Relaxed structures: Zn8S5Se2Te

In Zn8S5Se2Te, every Zn atom was replaced by Mg or Cd. Each began in the structure of Zn8S5Se2Te, and the atoms and the lattice relaxed within its symmetry.

Zn8S5Se2Te (P3m1), relaxed in HSE06 (VASP):
{"group": "P3m1", "cell": {"a": 3.949, "c": 25.856}, "sites": [["S", "1a", 0, 0, 0.978], ["S", "1b", "1/3", "2/3", 0.0972], ["S", "1b", "1/3", "2/3", 0.5841], ["S", "1c", "2/3", "1/3", 0.2164], ["S", "1c", "2/3", "1/3", 0.4649], ["Se", "1a", 0, 0, 0.3402], ["Se", "1c", "2/3", "1/3", 0.8534], ["Te", "1a", 0, 0, 0.7147], ["Zn", "1a", 0, 0, 0.2446], ["Zn", "1a", 0, 0, 0.6122], ["Zn", "1a", 0, 0, 0.8872], ["Zn", "1b", "1/3", "2/3", 0.0062], ["Zn", "1b", "1/3", "2/3", 0.493], ["Zn", "1c", "2/3", "1/3", 0.1254], ["Zn", "1c", "2/3", "1/3", 0.3741], ["Zn", "1c", "2/3", "1/3", 0.7588]]}

Mg8S5Se2Te (P3m1), relaxed in PBEsol (VASP):
{"group": "P3m1", "cell": {"a": 4.109, "c": 26.916}, "sites": [["Mg", "1a", 0, 0, 0.2442], ["Mg", "1a", 0, 0, 0.6101], ["Mg", "1a", 0, 0, 0.8889], ["Mg", "1b", "1/3", "2/3", 0.0073], ["Mg", "1b", "1/3", "2/3", 0.4918], ["Mg", "1c", "2/3", "1/3", 0.1258], ["Mg", "1c", "2/3", "1/3", 0.3733], ["Mg", "1c", "2/3", "1/3", 0.7597], ["S", "1a", 0, 0, 0.9798], ["S", "1b", "1/3", "2/3", 0.0982], ["S", "1b", "1/3", "2/3", 0.5827], ["S", "1c", "2/3", "1/3", 0.2167], ["S", "1c", "2/3", "1/3", 0.4643], ["Se", "1a", 0, 0, 0.3395], ["Se", "1c", "2/3", "1/3", 0.8551], ["Te", "1a", 0, 0, 0.7131]]}

Mg8S5Se2Te (P3m1), relaxed in r2SCAN (VASP):
{"group": "P3m1", "cell": {"a": 4.115, "c": 26.943}, "sites": [["Mg", "1a", 0, 0, 0.2443], ["Mg", "1a", 0, 0, 0.6104], ["Mg", "1a", 0, 0, 0.8887], ["Mg", "1b", "1/3", "2/3", 0.0072], ["Mg", "1b", "1/3", "2/3", 0.4918], ["Mg", "1c", "2/3", "1/3", 0.1257], ["Mg", "1c", "2/3", "1/3", 0.3731], ["Mg", "1c", "2/3", "1/3", 0.7599], ["S", "1a", 0, 0, 0.9795], ["S", "1b", "1/3", "2/3", 0.098], ["S", "1b", "1/3", "2/3", 0.5827], ["S", "1c", "2/3", "1/3", 0.2166], ["S", "1c", "2/3", "1/3", 0.4641], ["Se", "1a", 0, 0, 0.3396], ["Se", "1c", "2/3", "1/3", 0.8551], ["Te", "1a", 0, 0, 0.7136]]}

Cd8S5Se2Te (P3m1), relaxed in PBEsol (VASP):
{"group": "P3m1", "cell": {"a": 4.221, "c": 27.702}, "sites": [["Cd", "1a", 0, 0, 0.2446], ["Cd", "1a", 0, 0, 0.6121], ["Cd", "1a", 0, 0, 0.8874], ["Cd", "1b", "1/3", "2/3", 0.0063], ["Cd", "1b", "1/3", "2/3", 0.4928], ["Cd", "1c", "2/3", "1/3", 0.1254], ["Cd", "1c", "2/3", "1/3", 0.374], ["Cd", "1c", "2/3", "1/3", 0.7588], ["S", "1a", 0, 0, 0.9783], ["S", "1b", "1/3", "2/3", 0.0976], ["S", "1b", "1/3", "2/3", 0.5844], ["S", "1c", "2/3", "1/3", 0.2168], ["S", "1c", "2/3", "1/3", 0.4653], ["Se", "1a", 0, 0, 0.3399], ["Se", "1c", "2/3", "1/3", 0.8529], ["Te", "1a", 0, 0, 0.7136]]}

Cd8S5Se2Te (P3m1), relaxed in r2SCAN (VASP):
{"group": "P3m1", "cell": {"a": 4.262, "c": 27.894}, "sites": [["Cd", "1a", 0, 0, 0.2446], ["Cd", "1a", 0, 0, 0.6126], ["Cd", "1a", 0, 0, 0.887], ["Cd", "1b", "1/3", "2/3", 0.0061], ["Cd", "1b", "1/3", "2/3", 0.4929], ["Cd", "1c", "2/3", "1/3", 0.1253], ["Cd", "1c", "2/3", "1/3", 0.3739], ["Cd", "1c", "2/3", "1/3", 0.7585], ["S", "1a", 0, 0, 0.9783], ["S", "1b", "1/3", "2/3", 0.0976], ["S", "1b", "1/3", "2/3", 0.5845], ["S", "1c", "2/3", "1/3", 0.2168], ["S", "1c", "2/3", "1/3", 0.4652], ["Se", "1a", 0, 0, 0.34], ["Se", "1c", "2/3", "1/3", 0.8531], ["Te", "1a", 0, 0, 0.714]]}
